Tetragonal Li4AgBr5 from first principles

This crystal was derived from Li4AgCl5 (I4/mmm; itself made from LiCl by substitution) by replacing Cl by Br.

VASP relaxed the cell in PBE, with PBE PAW potentials (Li_sv, Br, Ag), a 520 eV cutoff, Gaussian smearing of 0.02 eV. A copy was also relaxed with the machine-learned potential PET-MAD-S 1.6.

Computing times, on virtual CPUs of a shared server
Method | k-points | One run
PBE (VASP) | 6×6×6 | 3 min on 1 CPU
PET-MAD-S 1.6 | n/a | under 1 s on 1 CPU
One run is the wall time to compute the 10-atom cell from scratch, at fixed geometry with those k-points, plus any analysis of its bands, orbitals and charges, which differs between methods.

The formation energy's elemental references include the Br2 molecule.

Property | PBE | PET-MAD-S 1.6
Band gap (eV) | 1.62 | n/a
Formation energy (eV/atom) | −1.361 | −1.579
Volume per atom (Å³) | 22.14 | 21.60
Bulk modulus (GPa) | n/a | 33
Harmonic-mean electron mass (m_e) | 0.389 | n/a
Harmonic-mean hole mass (m_e) | 0.52 | n/a

In PBE the gap is indirect; the valence edge is mainly Ag d and Br p; the conduction edge is mainly Ag s.

At 0 K, PET-MAD-S 1.6 finds no imaginary vibration in a supercell of 40 atoms.

The crystal is tetragonal (I4/mmm). Its primitive cell in POSCAR format:
Li4AgBr5
1.0
0 -3.9688 0
-3.9688 0 0
1.9844 -1.9844 -14.0561
Li Br Ag
4 5 1
Direct
0.7982 0.2018 0.4037
0.395 0.605 0.21
0.605 0.395 0.79
0.2018 0.7982 0.5963
0.8946 0.1054 0.2107
0.5 0.5 0
0.1054 0.8946 0.7893
0.7017 0.2983 0.5967
0.2983 0.7017 0.4033
0 0 0

Li has 6 Br at 2.71 to 2.95 Å; Ag has 6 Br at 2.81 to 2.96 Å.